Tetragonal K2TaVO6 from first principles

K2TaVO6 was modelled from K2TaNbO6 (P4mm; itself made from KNbO3 by substitution) by replacing Nb by V.

We optimised the atoms and lattice with plane-wave PBE in VASP, keeping the symmetry. For comparison we relaxed it with the machine-learned potential MACE-MPA-0.

Computing times, on virtual CPUs of a shared server
Method | k-points | One run
PBE (VASP) | 7×7×4 | 3.7 min on 1 CPU
MACE-MPA-0 | n/a | under 1 s on 1 CPU
One run is the wall time to compute the 10-atom cell from scratch, at fixed geometry with those k-points, plus any analysis of its bands, orbitals and charges, which differs between methods.

The cell's proportions changed by 39% as it relaxed. A machine-learned potential finds that this structure, once disturbed, distorts and gains at least 9 meV per atom. The density of states is a broadened average over interpolated bands, and can be 20% or more from the value at the Fermi level itself. The orbitals' densities at the program's own Fermi level add up to more than the PBE density of states. Two such values in three are over 10% too low, and some by half.

{"space_group": "P4mm (No. 99)", "abc_angstrom": [3.739, 3.739, 10.679], "angles": [90, 90, 90], "sites": [["O", "2c", 0, 0.5, 0.4685], ["O", "1a", 0, 0, 0.1882], ["O", "2c", 0, 0.5, 0.9956], ["O", "1a", 0, 0, 0.6935], ["K", "1b", 0.5, 0.5, 0.2704], ["K", "1b", 0.5, 0.5, 0.7976], ["V", "1a", 0, 0, 0.0337], ["Ta", "1a", 0, 0, 0.5232]]}

At 0 K, MACE-MPA-0 finds it unstable, with imaginary vibration at the zone centre (down to 233i cm⁻¹).

Method | Formation energy (eV/atom) | Volume per atom (Å³) | Density of states at E_F (states/eV per atom)
PBE | −2.440 | 14.93 | 0.04
MACE-MPA-0 | n/a | 15.46 | n/a

It has no band gap in PBE, and the states at the Fermi level are mainly O p and V d.